Relaxed structures: SnO

Sheets with different numbers of (001) layers were taken from layered SnO, stacked as in the bulk. Each sheet stands free in vacuum, and its atoms and in-plane lattice relaxed.

A sheet of SnO (P4/nmm), 4 layers, relaxed in PBE+D3(BJ) (GPAW):
16
Lattice="3.8179 0 0 0 3.8179 0 0 0 29.5667" pbc="T T F"
Sn 1.909 0 6.443
O 0 0 7.616
O 1.909 1.909 7.616
Sn 0 1.909 8.785
Sn 1.909 0 11.238
O 0 0 12.399
O 1.909 1.909 12.399
Sn 0 1.909 13.56
Sn 1.909 0 16.007
O 0 0 17.168
O 1.909 1.909 17.168
Sn 0 1.909 18.329
Sn 1.909 0 20.781
O 0 0 21.951
O 1.909 1.909 21.951
Sn 0 1.909 23.123
